Relaxed structures: ZnCo11Al6Si12

A second Zn atom was put on Co sites at different distances from the first, in Zn-doped Co2AlSi2. All runs used one cell of 30 atoms, in which the atoms and the lattice relaxed.

ZnCo11Al6Si12 (P31m), relaxed in r2SCAN:
{"group": "P31m", "cell": {"a": 6.813, "c": 9.165}, "sites": [["Al", "3c", 0, 0.3337, 0.4977], ["Al", "3c", 0, 0.3438, 0.0162], ["Co", "1a", 0, 0, 0.4194], ["Co", "2b", "1/3", "2/3", 0.4171], ["Co", "2b", "1/3", "2/3", 0.9194], ["Co", "3c", 0, 0.6665, 0.5811], ["Co", "3c", 0, 0.6773, 0.0756], ["Si", "1a", 0, 0, 0.1811], ["Si", "1a", 0, 0, 0.6637], ["Si", "2b", "1/3", "2/3", 0.1747], ["Si", "2b", "1/3", "2/3", 0.6699], ["Si", "3c", 0, 0.6342, 0.8225], ["Si", "3c", 0, 0.6671, 0.3255], ["Zn", "1a", 0, 0, 0.9179]]}

ZnCo11Al6Si12 (P31m), relaxed in PBEsol:
{"group": "P31m", "cell": {"a": 6.816, "c": 9.159}, "sites": [["Al", "3c", 0, 0.3337, 0.4977], ["Al", "3c", 0, 0.3435, 0.0161], ["Co", "1a", 0, 0, 0.4197], ["Co", "2b", "1/3", "2/3", 0.4173], ["Co", "2b", "1/3", "2/3", 0.9195], ["Co", "3c", 0, 0.6666, 0.5808], ["Co", "3c", 0, 0.6774, 0.0756], ["Si", "1a", 0, 0, 0.1812], ["Si", "1a", 0, 0, 0.6641], ["Si", "2b", "1/3", "2/3", 0.1746], ["Si", "2b", "1/3", "2/3", 0.6697], ["Si", "3c", 0, 0.635, 0.8225], ["Si", "3c", 0, 0.667, 0.3255], ["Zn", "1a", 0, 0, 0.918]]}

ZnCo5Al3Si6 (C2/m), close pair, relaxed in r2SCAN:
{"group": "C2/m", "cell": {"a": 6.853, "b": 11.907, "c": 9.223, "beta": 90.18}, "sites": [["Al", "2a", 0, 0, 0], ["Al", "2c", 0, 0, 0.5], ["Al", "4g", 0, 0.3234, 0], ["Al", "4h", 0, 0.3329, 0.5], ["Co", "4i", 0.1676, 0.5, 0.5806], ["Co", "8j", 0.1672, 0.1669, 0.583], ["Co", "8j", 0.1749, 0.1616, 0.0781], ["Si", "4i", 0.166, 0.5, 0.3374], ["Si", "4i", 0.1937, 0.5, 0.8155], ["Si", "8j", 0.1497, 0.1813, 0.822], ["Si", "8j", 0.1665, 0.1671, 0.3302], ["Zn", "4i", 0.161, 0.5, 0.0829]]}

ZnCo5Al3Si6 (C2/m), close pair, relaxed in PBEsol:
{"group": "C2/m", "cell": {"a": 6.858, "b": 11.911, "c": 9.216, "beta": 90.16}, "sites": [["Al", "2a", 0, 0, 0], ["Al", "2c", 0, 0, 0.5], ["Al", "4g", 0, 0.3238, 0], ["Al", "4h", 0, 0.3329, 0.5], ["Co", "4i", 0.1673, 0.5, 0.5802], ["Co", "8j", 0.1672, 0.1668, 0.5826], ["Co", "8j", 0.1748, 0.1616, 0.0778], ["Si", "4i", 0.1663, 0.5, 0.337], ["Si", "4i", 0.1938, 0.5, 0.8156], ["Si", "8j", 0.15, 0.181, 0.8222], ["Si", "8j", 0.1664, 0.1672, 0.3302], ["Zn", "4i", 0.1613, 0.5, 0.0829]]}

ZnCo5Al3Si6 (C2/m), middle pair, relaxed in r2SCAN:
{"group": "C2/m", "cell": {"a": 6.91, "b": 11.92, "c": 9.16, "beta": 90.84}, "sites": [["Al", "4i", 0.0038, 0.5, 0.7692], ["Al", "8j", 0.0094, 0.1719, 0.23], ["Co", "4i", 0.1576, 0, 0.1748], ["Co", "8j", 0.1601, 0.3318, 0.6697], ["Co", "8j", 0.1753, 0.3388, 0.1718], ["Si", "4i", 0.166, 0, 0.9314], ["Si", "4i", 0.2158, 0, 0.4169], ["Si", "8j", 0.153, 0.3176, 0.4236], ["Si", "8j", 0.1656, 0.3331, 0.9256], ["Zn", "4i", 0.1536, 0, 0.6652]]}

ZnCo5Al3Si6 (C2/m), middle pair, relaxed in PBEsol:
{"group": "C2/m", "cell": {"a": 6.91, "b": 11.932, "c": 9.152, "beta": 90.93}, "sites": [["Al", "4i", 0.0028, 0.5, 0.2692], ["Al", "8j", 0.0096, 0.1718, 0.7301], ["Co", "4i", 0.1576, 0, 0.6751], ["Co", "8j", 0.1597, 0.3318, 0.1703], ["Co", "8j", 0.1756, 0.339, 0.6721], ["Si", "4i", 0.1662, 0, 0.4316], ["Si", "4i", 0.2173, 0, 0.9174], ["Si", "8j", 0.1538, 0.3181, 0.9235], ["Si", "8j", 0.1654, 0.3331, 0.4256], ["Zn", "4i", 0.1517, 0, 0.1649]]}

ZnCo5Al3Si6 (P31m), far pair, relaxed in r2SCAN:
{"group": "P31m", "cell": {"a": 6.895, "c": 4.577}, "sites": [["Al", "3c", 0, 0.3433, 0.9692], ["Co", "2b", "1/3", "2/3", 0.1666], ["Co", "3c", 0, 0.6759, 0.8479], ["Si", "1a", 0, 0, 0.6588], ["Si", "2b", "1/3", "2/3", 0.6594], ["Si", "3c", 0, 0.6306, 0.3577], ["Zn", "1a", 0, 0, 0.1649]]}

ZnCo5Al3Si6 (P31m), far pair, relaxed in PBEsol:
{"group": "P31m", "cell": {"a": 6.897, "c": 4.573}, "sites": [["Al", "3c", 0, 0.3432, 0.97], ["Co", "2b", "1/3", "2/3", 0.1659], ["Co", "3c", 0, 0.6763, 0.8486], ["Si", "1a", 0, 0, 0.6567], ["Si", "2b", "1/3", "2/3", 0.6596], ["Si", "3c", 0, 0.6318, 0.3578], ["Zn", "1a", 0, 0, 0.1631]]}
